Relaxed structures: GeF4

In GeF4 at 2 GPa, every Ge atom was replaced by Si or Pb. Each began in the structure of GeF4, and the atoms and the lattice relaxed at 2 GPa within its symmetry.

GeF4 (I-43m), at 2 GPa, relaxed in r2SCAN+D3(BJ) (VASP):
{"group": "I-43m", "cell": {"a": 5.102}, "sites": [["F", "8c", 0.1922, 0.1922, 0.8078], ["Ge", "2a", 0, 0, 0]]}

GeF4 (I-43m), at 2 GPa, relaxed in rev-vdW-DF2 (Quantum ESPRESSO):
{"group": "I-43m", "cell": {"a": 5.212}, "sites": [["F", "8c", 0.1895, 0.1895, 0.8105], ["Ge", "2a", 0, 0, 0]]}

GeF4 (I-43m), at 2 GPa, relaxed in LDA (GPAW):
{"group": "I-43m", "cell": {"a": 5.004}, "sites": [["F", "8c", 0.1967, 0.1967, 0.8033], ["Ge", "2a", 0, 0, 0]]}

GeF4 (I-43m), at 2 GPa, relaxed in HSE06+D3(BJ) (VASP):
{"group": "I-43m", "cell": {"a": 5.172}, "sites": [["F", "8c", 0.1883, 0.1883, 0.8117], ["Ge", "2a", 0, 0, 0]]}

SiF4 (I-43m), at 2 GPa, relaxed in r2SCAN+D3(BJ) (VASP) (doubtful):
{"group": "I-43m", "cell": {"a": 5.048}, "sites": [["F", "8c", 0.179, 0.179, 0.821], ["Si", "2a", 0, 0, 0]]}

SiF4 (I-43m), at 2 GPa, relaxed in rev-vdW-DF2 (Quantum ESPRESSO):
{"group": "I-43m", "cell": {"a": 5.15}, "sites": [["F", "8c", 0.1771, 0.1771, 0.8229], ["Si", "2a", 0, 0, 0]]}

SiF4 (I-43m), at 2 GPa, relaxed in LDA (GPAW):
{"group": "I-43m", "cell": {"a": 4.962}, "sites": [["F", "8c", 0.1831, 0.1831, 0.8169], ["Si", "2a", 0, 0, 0]]}

SiF4 (I-43m), at 2 GPa, relaxed in HSE06+D3(BJ) (VASP):
{"group": "I-43m", "cell": {"a": 5.116}, "sites": [["F", "8c", 0.1762, 0.1762, 0.8238], ["Si", "2a", 0, 0, 0]]}

PbF4 (I-43m), at 2 GPa, relaxed in r2SCAN+D3(BJ) (VASP) (doubtful):
{"group": "I-43m", "cell": {"a": 5.073}, "sites": [["F", "8c", 0.2345, 0.2345, 0.7655], ["Pb", "2a", 0, 0, 0]]}

PbF4 (I-43m), at 2 GPa, relaxed in rev-vdW-DF2 (Quantum ESPRESSO):
{"group": "I-43m", "cell": {"a": 5.168}, "sites": [["F", "8c", 0.2299, 0.2299, 0.7701], ["Pb", "2a", 0, 0, 0]]}

PbF4 (I-43m), at 2 GPa, relaxed in HSE06+D3(BJ) (VASP):
{"group": "I-43m", "cell": {"a": 5.089}, "sites": [["F", "8c", 0.2296, 0.2296, 0.7704], ["Pb", "2a", 0, 0, 0]]}
